FePt3Co8 (P2/m)

FePt3Co8 was derived from FePt3Ni8 (P2/m; itself made from PtNi3 by substitution) by replacing Ni by Co.

How was it computed?
VASP relaxed the cell in PBEsol, with PBE PAW potentials (Fe, Co, Pt), a 450 eV cutoff, Gaussian smearing of 0.1 eV. That geometry also served for r2SCAN (VASP). A copy was also relaxed with the machine-learned potential PET-OMat-S.

Computing times, on virtual CPUs of a shared Intel Xeon server
Method | k-points | One run
PBEsol (VASP) | 6×9×4 | not given
r2SCAN (VASP) | 6×9×4 | not given
PET-OMat-S | n/a | under 1 s on 1 CPU
PBEsol+DMFT (w2dynamics) | 10×8×4 | 23 min on 16 CPUs
One run is the wall time to compute the 12-atom cell from scratch, at fixed geometry with those k-points, plus any analysis of its bands, orbitals and charges, which differs between methods. DMFT's k-points and times are for primitive cells, which can have fewer atoms, and one run covers its bands and all the iterations of its loop.

The density of states is a broadened average over interpolated bands, and can be 20% or more from the value at the Fermi level itself. The spins were started parallel, and another order may lie lower.

What does the calculation predict?
Property | PBEsol | PET-OMat-S | r2SCAN
Formation energy (eV/atom) | −0.054 | −0.072 | n/a
Spin moment per atom (μB) | 1.46 | n/a | 1.63
Volume per atom (Å³) | 11.79 | 12.27 | n/a
Bulk modulus (GPa) | n/a | 135 | n/a
Density of states within 0.4 eV of E_F (states/eV per atom) | 1.14 | n/a | 0.79

It has no band gap in PBEsol, and the states at the Fermi level are mainly Co d. The force field EAM disagrees on the bulk modulus, giving 190 GPa. Dynamical mean-field theory (PBEsol+DMFT in w2dynamics; U = 7.3 eV and J = 0.88 eV on Co d; U = 6.6 eV and J = 0.82 eV on Fe d) describes the paramagnet at 600 K. Such results depend on U and J. The paramagnet is a metal whose carriers scatter off the localised d electrons of Fe, so no mass enhancement is given. It has unscreened d moments of up to 2.3 μB.

What is known of its stability?
At 0 K, PET-OMat-S finds no imaginary vibration in a supercell of 48 atoms.

Where are the atoms?
The crystal is monoclinic (P2/m). Its primitive cell in extended XYZ format, in Å:
12
Lattice="1.6121 0 4.8518 0 3.6127 0 -8.0647 0 0.0114" pbc="T T T"
Fe 0 1.806 0
Co 0.806 1.806 2.426
Co -0.013 0 4.039
Co -2.435 1.806 0.827
Co -3.226 0 2.432
Co -1.6 1.806 3.247
Co -4.018 1.806 4.036
Co -6.44 0 0.824
Co -4.853 1.806 1.616
Pt -5.639 0 3.234
Pt -0.814 0 1.629
Pt -4.032 0 0.006